RbAgAlF6 (C2)

This crystal was built from RbAgGaF6 (C2) by replacing Ga by Al.

How was it computed?
We optimised the atoms and lattice with plane-wave r2SCAN in our DFT code, keeping the symmetry. For comparison we relaxed it with the hybrid HSE06 (our DFT code) and PBEsol (our DFT code).

Computing times, on virtual CPUs of a shared AMD EPYC server
Method | k-points | One run
r2SCAN (our DFT code) | 6×6×5 | 71 s on 1 CPU
PBEsol (our DFT code) | 6×6×5 | 41 s on 1 CPU
r2SCAN (our DFT code, second run) | 6×6×5 | 39 s on 1 CPU
HSE06 (our DFT code) | 6×6×5 | 67 s on 4 CPUs
One run is the wall time to compute the 9-atom cell from scratch, at fixed geometry with those k-points, plus any analysis of its bands, orbitals and charges, which differs between methods.

HSE06 tends to make a metal's bands too wide and its moments too large, so a GGA is often nearer to measurement. The density of states is a broadened average over interpolated bands, and can be 20% or more from the value at the Fermi level itself. A review of the runs doubts the density of states, as the average over energy may be far from the value at the Fermi level itself, and can even change the other way.

Where are the atoms?
The crystal is monoclinic (C2). Its primitive cell in extended XYZ format, in Å:
9
Lattice="2.8176 -4.6411 0.0003 2.8176 4.6411 0.0003 -0.1492 0 5.8613" pbc="T T T"
F 3.359 -0.149 3.997
F 2.127 -0.149 1.864
F 3.434 -2.689 4.064
F 2.052 -2.689 1.798
F 1.146 -1.534 3.856
F 4.34 -1.534 2.006
Al 2.743 -1.528 2.931
Rb 2.818 4.637 0
Ag 2.743 1.597 2.931

What does the calculation predict?
Formation energy (eV/atom): r2SCAN gives −2.791, HSE06 gives −2.619, PBEsol gives −2.559
Volume per atom (Å³): r2SCAN gives 17.03, HSE06 gives 17.39, PBEsol gives 17.02
Bulk modulus (GPa): PBEsol gives 31
Density of states at E_F (states/eV per atom): r2SCAN gives 0.62, HSE06 gives 0.55, PBEsol gives 0.69
Shear modulus (GPa): PBEsol gives 11
Debye temperature from elasticity (K): PBEsol gives 225

It has no band gap in r2SCAN, and the states at the Fermi level are mainly Ag d and F p. It has none in HSE06 either. Local-orbital LDA in the program SIESTA disagrees on the density of states at E_F, giving 1.02 states/eV per atom.

What is known of its stability?
At 0 K, r2SCAN finds a vibration that is very soft or unstable, though PBEsol finds no imaginary vibration at the zone centre.